Relaxed structures: WGeSiO6

Biaxial strain was applied to WGeSiO6 in the (010) plane. Positive strain is tensile. Indices refer to the conventional cell of the ordered crystal (P2). The atoms and the rest of the lattice relaxed, so that the only stress is the imposed one.

WGeSiO6 (P2), unstable to distortion according to a learned potential, relaxed in rev-vdW-DF2 (VASP):
{"group": "P2", "cell": {"a": 5.385, "b": 4.998, "c": 5.811, "beta": 103.83}, "sites": [["Ge", "1b", 0, 0.5613, 0.5], ["O", "2e", 0.2336, 0.5737, 0.9132], ["O", "2e", 0.237, 0.8067, 0.4442], ["O", "2e", 0.4838, 0.1732, 0.2682], ["Si", "1d", 0.5, 0.9679, 0.5], ["W", "1c", 0.5, 0.3638, 0]]}

WGeSiO6 (P2), -1.6% biaxial strain in the (010) plane, relaxed in rev-vdW-DF2 (VASP):
{"group": "P2", "cell": {"a": 5.299, "b": 5.097, "c": 5.719, "beta": 103.82}, "sites": [["Ge", "1b", 0, 0.5625, 0.5], ["O", "2e", 0.2294, 0.572, 0.9122], ["O", "2e", 0.2345, 0.8074, 0.4387], ["O", "2e", 0.4859, 0.1729, 0.2685], ["Si", "1d", 0.5, 0.967, 0.5], ["W", "1c", 0.5, 0.3658, 0]]}

WGeSiO6 (P2), -0.8% biaxial strain in the (010) plane, relaxed in rev-vdW-DF2 (VASP):
{"group": "P2", "cell": {"a": 5.342, "b": 5.047, "c": 5.765, "beta": 103.82}, "sites": [["Ge", "1b", 0, 0.5618, 0.5], ["O", "2e", 0.2315, 0.5729, 0.9126], ["O", "2e", 0.2358, 0.807, 0.4415], ["O", "2e", 0.4847, 0.173, 0.2683], ["Si", "1d", 0.5, 0.9674, 0.5], ["W", "1c", 0.5, 0.3649, 0]]}

WGeSiO6 (P2), +0.8% biaxial strain in the (010) plane, relaxed in rev-vdW-DF2 (VASP):
{"group": "P2", "cell": {"a": 5.428, "b": 4.948, "c": 5.858, "beta": 103.82}, "sites": [["Ge", "1b", 0, 0.5607, 0.5], ["O", "2e", 0.2359, 0.5747, 0.9139], ["O", "2e", 0.2383, 0.8062, 0.4466], ["O", "2e", 0.4831, 0.1732, 0.2681], ["Si", "1d", 0.5, 0.9683, 0.5], ["W", "1c", 0.5, 0.3626, 0]]}

WGeSiO6 (P2), +1.6% biaxial strain in the (010) plane, relaxed in rev-vdW-DF2 (VASP):
{"group": "P2", "cell": {"a": 5.471, "b": 4.896, "c": 5.905, "beta": 103.82}, "sites": [["Ge", "1b", 0, 0.5601, 0.5], ["O", "2e", 0.2381, 0.5758, 0.9148], ["O", "2e", 0.2395, 0.8057, 0.4488], ["O", "2e", 0.4825, 0.1733, 0.268], ["Si", "1d", 0.5, 0.9686, 0.5], ["W", "1c", 0.5, 0.3614, 0]]}

WGeSiO6 (P2), +1.6% biaxial strain in the (010) plane, other dimensions held, relaxed in rev-vdW-DF2 (VASP):
{"group": "P2", "cell": {"a": 5.471, "b": 4.998, "c": 5.905, "beta": 103.82}, "sites": [["Ge", "1b", 0, 0.5694, 0.5], ["O", "2e", 0.2384, 0.5676, 0.9153], ["O", "2e", 0.2396, 0.8113, 0.4504], ["O", "2e", 0.4821, 0.1721, 0.2678], ["Si", "1d", 0.5, 0.9713, 0.5], ["W", "1c", 0.5, 0.3572, 0]]}
